Computed properties of TiAgZnAl (Pmmm)

TiAgZnAl was modelled from TiAuZnGa (Pmmm) by replacing Ga by Al, then replacing Au by Ag.

The geometry is from r2SCAN (our DFT code, 500 eV cutoff) under symmetry constraints. Values from the hybrid HSE06 (our DFT code), PBEsol (our DFT code) and the machine-learned potential PET-OMat-S follow a separate relaxation.

Computing times, on virtual CPUs of a shared Intel Xeon server
Method | k-points | One run
r2SCAN (our DFT code) | 9×9×9 | 39 s on 1 CPU
r2SCAN (GPAW) | 9×9×9 | not given
PBEsol (our DFT code) | 9×9×9 | 34 s on 1 CPU
MS-B86bl (VASP) | 9×9×9 | not given
MS2 (GPAW) | 9×9×9 | not given
HSE06 (our DFT code) | 7×7×7 | 46 s on 2 CPUs
PET-OMat-S | n/a | under 1 s on 1 CPU
PBEsol+DMFT (w2dynamics) | 12×12×12 | not given
One run is the wall time to compute the 4-atom cell from scratch, at fixed geometry with those k-points, plus any analysis of its bands, orbitals and charges, which differs between methods. DMFT's k-points and times are for primitive cells, which can have fewer atoms, and one run covers its bands and all the iterations of its loop.

The Fermi velocity is from interpolated bands, which at times puts it 10 to 20% too low. HSE06 tends to make a metal's bands too wide and its moments too large, so a GGA is often nearer to measurement. The density of states is a broadened average over interpolated bands, and can be 20% or more from the value at the Fermi level itself.

data_TiAgZnAl
_symmetry_space_group_name_H-M 'Pmmm'
_symmetry_Int_Tables_number 47
_cell_length_a 3.753
_cell_length_b 4.057
_cell_length_c 4.141
_cell_angle_alpha 90
_cell_angle_beta 90
_cell_angle_gamma 90
loop_
_atom_site_label
_atom_site_fract_x
_atom_site_fract_y
_atom_site_fract_z
Ti1 0 0 0
Zn1 0.5 0 0.5
Al1 0.5 0.5 0
Ag1 0 0.5 0.5

Property | r2SCAN | HSE06 | PBEsol | PET-OMat-S
Formation energy (eV/atom) | −0.182 | −0.156 | −0.206 | −0.187
Volume per atom (Å³) | 15.76 | 15.97 | 15.47 | 16.16
Bulk modulus (GPa) | n/a | 109 | 118 | 100
Density of states at E_F (states/eV per atom) | 0.64 | 0.43 | 0.67 | n/a
Shear modulus (GPa) | n/a | 37 | 49 | 47
Debye temperature from elasticity (K) | n/a | 317 | 363 | 356
Highest phonon at Γ (cm⁻¹) | 337 | 345 | 331 | 302
Mean Fermi velocity (10⁵ m/s) | 4.1 | 5.4 | 3.9 | n/a

It has no band gap in r2SCAN, and the states at the Fermi level are mainly Ti d. It has none in HSE06 either. Dynamical mean-field theory (PBEsol+DMFT in w2dynamics; U = 3.7 eV and J = 0.57 eV on Ti d) describes the paramagnet at 600 K. Such results depend on U and J. The paramagnet is a Fermi liquid. It has a mass enhancement of 1.3 and no large unscreened d moment.

At 0 K, r2SCAN finds no imaginary vibration at the zone centre.